Trigonal BaMnC2O6 from first principles

The starting structure is that of BaMgC2O6 (R-3c), with Mg replaced by Mn.

Method
VASP relaxed the atoms and the lattice in PBE+U, with PBE PAW potentials (C, O, Mn_pv, Ba_sv_GW), a 520 eV cutoff, Gaussian smearing of 0.05 eV, U = 3.9 eV on Mn d and 5×5×5 k-points along the computed cell's own vectors. r2SCAN was run once at that geometry, with no U, from the same starting spins. The spins are collinear and spin–orbit coupling is left out, so no moment has an orbital part. An atom's moment is the part within a sphere round it, so the atoms' moments needn't add up to the cell's. In a test, such moments on V to Ni lay typically 0.2 to 0.4 μB from measured ordered moments. In a test, a search of spin orders like the one below ended with antiparallel spins for three in four known antiferromagnets, and with parallel ones for seven in eight ferromagnets.

Computing times, on virtual CPUs of a shared server
Method | k-points | Work | Runs | Total CPU time
PBE+U (VASP) | 5×5×5 | 1 cell of 20 atoms, relaxed | 3 | 44 min
r2SCAN (VASP) | 5×5×5 | 1 cell of 20 atoms, fixed geometry | 1 | 37 min
A total includes any relaxation, mostly from another method's geometry, and further runs for band edges, spin states, other properties or references, whose cells and meshes can differ.

The PBE+U formation energy is against the pure elements, each relaxed by the same method but with no U on Mn. It includes the fitted corrections of Wang et al. (2021) that the Materials Project uses: −0.687 eV for each O and −1.668 eV for each Mn. In a test on known compounds, such values lay typically 0.05 eV per atom from measured enthalpies, and over 0.18 in one case of ten. It doesn't show whether the crystal is stable against other compounds.

Structure
The crystal is trigonal (R-3c). Its 20-atom cell in fractional coordinates:
a, b, c = 5.134, 5.134, 12.185 Å; α, β, γ = 102.16°, 102.16°, 60°
C 0.13 0.13 0.3899
C 0.63 0.63 0.8899
C 0.87 0.87 0.6101
C 0.37 0.37 0.1101
O 0.3384 0.8478 0.3873
O 0.8478 0.201 0.3873
O 0.201 0.3384 0.3873
O 0.701 0.3478 0.8873
O 0.3478 0.8384 0.8873
O 0.8384 0.701 0.8873
O 0.6616 0.1522 0.6127
O 0.1522 0.799 0.6127
O 0.799 0.6616 0.6127
O 0.299 0.6522 0.1127
O 0.6522 0.1616 0.1127
O 0.1616 0.299 0.1127
Mn 0 0 0
Mn 0.5 0.5 0.5
Ba 0.25 0.25 0.75
Ba 0.75 0.75 0.25

Spin moments in μB, in the same order of atoms:
PBE+U: 0.02 0.02 0.02 0.02 0.02 0.02 0.02 0.02 0.02 0.02 0.02 0.02 0.02 0.02 0.02 0.02 4.65 4.65 0.00 0.00
r2SCAN: 0.02 0.02 0.02 0.02 0.02 0.02 0.02 0.02 0.02 0.02 0.02 0.02 0.02 0.02 0.02 0.02 4.59 4.59 0.00 0.00

Results
Net spin moment of the 20-atom cell: PBE+U gives 10.00 μB, r2SCAN gives 10.00 μB
Formation energy: PBE+U gives −2.353 eV/atom
Volume: PBE+U gives 13.49 Å³ per atom

In PBE+U the state given has parallel spins, and a gap at the computed k-points. Its spins started with sizes of 5 μB on Mn. The crystal was first relaxed from a start with parallel spins, and one other pattern of signs was then tried at that geometry. The first state is the one given. The other had antiparallel spins that cancel, and lay within 1 meV per atom of Mn of it, above or below. So small a difference leaves the true order open. The relaxation kept the symmetry of the atoms and their starting spins. Any distortions of under 0.02 Å were then averaged out.